Computed properties of TaMo2N3 (R32)

This crystal was derived from MoN (P-6m2) by replacing 33.3% of the Mo by Ta in an ordered pattern.

The geometry is from r2SCAN (VASP, 520 eV cutoff) under symmetry constraints. Values from PBEsol (VASP), the machine-learned potential MACE-MPA-0 and RPBE (Quantum ESPRESSO) follow a separate relaxation.

Computing times, on virtual CPUs of a shared server
Method | k-points | One run
r2SCAN (VASP) | 10×10×10 | not given
r2SCAN (GPAW) | 10×10×10 | 3 min on 8 CPUs
PBEsol (VASP) | 10×10×10 | not given
RPBE (Quantum ESPRESSO) | 10×10×10 | not given
rSCAN (VASP) | 10×10×10 | not given
MACE-MPA-0 | n/a | under 1 s on 1 CPU
One run is the wall time to compute the 6-atom cell from scratch, at fixed geometry with those k-points, plus any analysis of its bands, orbitals and charges, which differs between methods.

The density of states is a broadened average over interpolated bands, and can be 20% or more from the value at the Fermi level itself.

Formation energy (eV/atom): r2SCAN gives −0.748, PBEsol gives −0.814, MACE-MPA-0 gives −0.592, RPBE gives −0.436
Volume per atom (Å³): r2SCAN gives 10.36, PBEsol gives 10.17, MACE-MPA-0 gives 10.27, RPBE gives 10.54
Bulk modulus (GPa): PBEsol gives 371, MACE-MPA-0 gives 402
Density of states within 0.4 eV of E_F (states/eV per atom): r2SCAN gives 0.49, PBEsol gives 0.48, RPBE gives 0.52
Shear modulus (GPa): PBEsol gives 205, MACE-MPA-0 gives 166
Debye temperature from elasticity (K): PBEsol gives 651, MACE-MPA-0 gives 590

It has no band gap in r2SCAN, and the states at the Fermi level are mainly Mo d.

At 0 K, PBEsol finds no imaginary vibration at the zone centre.

The crystal is trigonal (R32). Its primitive cell in JSON:
{"lattice_angstrom": [[-1.4496, 2.5107, 2.848], [-1.4496, -2.5107, 2.848], [2.8991, 0.0, 2.848]], "species": ["N", "N", "N", "Ta", "Mo", "Mo"], "fractional": [[0.1629, 0.8371, 0.5], [0.5, 0.1629, 0.8371], [0.8371, 0.5, 0.1629], [0.0, 0.0, 0.0], [0.334, 0.334, 0.334], [0.666, 0.666, 0.666]]}